Crystal record: WFeB2 (Pnma)

WFeB2 was derived from MoNiB2 (Pnma) by replacing Ni by Fe, then replacing Mo by W.

Method
r2SCAN: meta-GGA DFT (VASP), gave the structure
PBEsol: plane-wave DFT (VASP), relaxed for itself
PET-OMat-S: machine-learned potential, relaxed for itself

Computing times, on virtual CPUs of a shared Intel Xeon server
Method | k-points | One run
r2SCAN (VASP) | 6×10×4 | not given
r2SCAN (GPAW) | 6×10×4 | 5.1 min on 8 CPUs
PBEsol (VASP) | 6×10×4 | not given
mBEEF (VASP) | 6×10×4 | not given
PET-OMat-S | n/a | under 1 s on 1 CPU
One run is the wall time to compute the 16-atom cell from scratch, at fixed geometry with those k-points, plus any analysis of its bands, orbitals and charges, which differs between methods.

The properties listed below are for a state with no moment on Fe. The density of states is a broadened average over interpolated bands, and can be 20% or more from the value at the Fermi level itself.

Structure
The crystal is orthorhombic (Pnma). Its primitive cell in fractional coordinates:
a, b, c = 5.217, 3.187, 8.787 Å; α, β, γ = 90°, 90°, 90°
B 0.5269 0.25 0.161
B 0.4731 0.75 0.839
B 0.9731 0.75 0.661
B 0.0269 0.25 0.339
B 0.6854 0.25 0.339
B 0.3146 0.75 0.661
B 0.8146 0.75 0.839
B 0.1854 0.25 0.161
Fe 0.6469 0.25 0.9372
Fe 0.3531 0.75 0.0628
Fe 0.8531 0.75 0.4372
Fe 0.1469 0.25 0.5628
W 0.6405 0.25 0.6451
W 0.3595 0.75 0.3549
W 0.8595 0.75 0.1451
W 0.1405 0.25 0.8549

Stability
At 0 K, PET-OMat-S finds no imaginary vibration in a supercell of 64 atoms.

Properties
Property | Method and value
Formation energy (eV/atom) | r2SCAN gives −0.163, PBEsol gives −0.368, PET-OMat-S gives −0.302
Volume per atom (Å³) | r2SCAN gives 9.13, PBEsol gives 9.06, PET-OMat-S gives 9.23
Bulk modulus (GPa) | PET-OMat-S gives 315
Density of states within 0.4 eV of E_F (states/eV per atom) | r2SCAN gives 0.43, PBEsol gives 0.46

It has no band gap in r2SCAN, and the states at the Fermi level are mainly Fe d and W d.